Computed properties of Ba2SnSbO6 (Fm-3m)

This crystal was derived from Ba2SnBiO6 (Fm-3m) by replacing Bi by Sb.

VASP relaxed the cell in r2SCAN, with PBE PAW potentials (O, Sn_d, Sb, Ba_sv_GW), a 520 eV cutoff, Gaussian smearing of 0.1 eV. A copy was also relaxed with PBEsol (VASP) and the machine-learned potential MACE-MPA-0.

Computing times, on virtual CPUs of a shared Intel Xeon server
Method | k-points | One run
r2SCAN (VASP) | 7×7×7 | not given
r2SCAN (GPAW) | 7×7×7 | 7.3 min on 8 CPUs
PBEsol (VASP) | 7×7×7 | not given
TPSS (VASP) | 7×7×7 | not given
OFR2 (VASP) | 7×7×7 | not given
HSE06 (VASP) | 6×6×6 | not given
N12-SX (VASP) | 6×6×6 | not given
MACE-MPA-0 | n/a | under 1 s on 1 CPU
One run is the wall time to compute the 10-atom cell from scratch, at fixed geometry with those k-points, plus any analysis of its bands, orbitals and charges, which differs between methods. HSE06 (VASP) takes its exact exchange from every second k-point along each axis. N12-SX (VASP) takes its exact exchange from every second k-point along each axis.

The density of states is a broadened average over interpolated bands, and can be 20% or more from the value at the Fermi level itself.

Cubic, Fm-3m (No. 225), with a = 8.379 Å
O 24e (0, 0, 0.248)
Sn 4b (0, 0, 1/2)
Ba 8c (1/4, 1/4, 1/4)
Sb 4a (0, 0, 0)

Property | r2SCAN | PBEsol | MACE-MPA-0
Formation energy (eV/atom) | −2.366 | −2.244 | −2.245
Volume per atom (Å³) | 14.71 | 14.59 | 15.22
Bulk modulus (GPa) | n/a | 144 | 117
Density of states at E_F (states/eV per atom) | 0.08 | 0.08 | n/a
Shear modulus (GPa) | n/a | 84 | 78
Debye temperature from elasticity (K) | n/a | 471 | 456
Highest phonon at Γ (cm⁻¹) | n/a | 512 | 470

It has no band gap in r2SCAN, and the states at the Fermi level are mainly O p and Sb s. It has none in HSE06 or N12-SX either.

At 0 K, PBEsol finds it unstable, with imaginary vibration at the zone centre (down to 31i cm⁻¹).